Relaxed structures: Sn4Ge3

Biaxial strain was applied to Sn4Ge3 in the (010) plane. Positive strain is tensile. The atoms and the rest of the lattice relaxed, so that the only stress is the imposed one.

Sn4Ge3 (C2/m), relaxed in PBE (GPAW):
{"group": "C2/m", "cell": {"a": 13.447, "b": 4.368, "c": 6.738, "beta": 115.91}, "sites": [["Ge", "2a", 0, 0, 0], ["Ge", "4i", 0.2228, 0, 0.3337], ["Sn", "4i", 0.0407, 0.5, 0.3197], ["Sn", "4i", 0.1737, 0, 0.8217]]}

Sn4Ge3 (C2/m), -2.4% biaxial strain in the (010) plane, relaxed in PBE (GPAW):
{"group": "C2/m", "cell": {"a": 13.129, "b": 4.533, "c": 6.575, "beta": 115.93}, "sites": [["Ge", "2a", 0, 0, 0], ["Ge", "4i", 0.2258, 0, 0.3283], ["Sn", "4i", 0.0394, 0.5, 0.3129], ["Sn", "4i", 0.174, 0, 0.8147]]}

Sn4Ge3 (C2/m), -1.2% biaxial strain in the (010) plane, relaxed in PBE (GPAW):
{"group": "C2/m", "cell": {"a": 13.29, "b": 4.439, "c": 6.656, "beta": 115.93}, "sites": [["Ge", "2a", 0, 0, 0], ["Ge", "4i", 0.2238, 0, 0.335], ["Sn", "4i", 0.0389, 0.5, 0.3156], ["Sn", "4i", 0.1745, 0, 0.8201]]}

Sn4Ge3 (C2/m), +1.2% biaxial strain in the (010) plane, relaxed in PBE (GPAW):
{"group": "C2/m", "cell": {"a": 13.613, "b": 4.289, "c": 6.817, "beta": 115.93}, "sites": [["Ge", "2a", 0, 0, 0], ["Ge", "4i", 0.2226, 0, 0.3265], ["Sn", "4i", 0.0445, 0.5, 0.3257], ["Sn", "4i", 0.1712, 0, 0.8223]]}

Sn4Ge3 (C2/m), +2.4% biaxial strain in the (010) plane, relaxed in PBE (GPAW):
{"group": "C2/m", "cell": {"a": 13.775, "b": 4.188, "c": 6.898, "beta": 115.93}, "sites": [["Ge", "2a", 0, 0, 0], ["Ge", "4i", 0.2208, 0, 0.3193], ["Sn", "4i", 0.0493, 0.5, 0.3335], ["Sn", "4i", 0.1691, 0, 0.8226]]}

Sn4Ge3 (C2/m), +2.4% biaxial strain in the (010) plane, other dimensions held, relaxed in PBE (GPAW):
{"group": "C2/m", "cell": {"a": 13.775, "b": 4.367, "c": 6.898, "beta": 115.93}, "sites": [["Ge", "2a", 0, 0, 0], ["Ge", "4i", 0.2241, 0, 0.305], ["Sn", "4i", 0.0532, 0.5, 0.3306], ["Sn", "4i", 0.1688, 0, 0.8206]]}
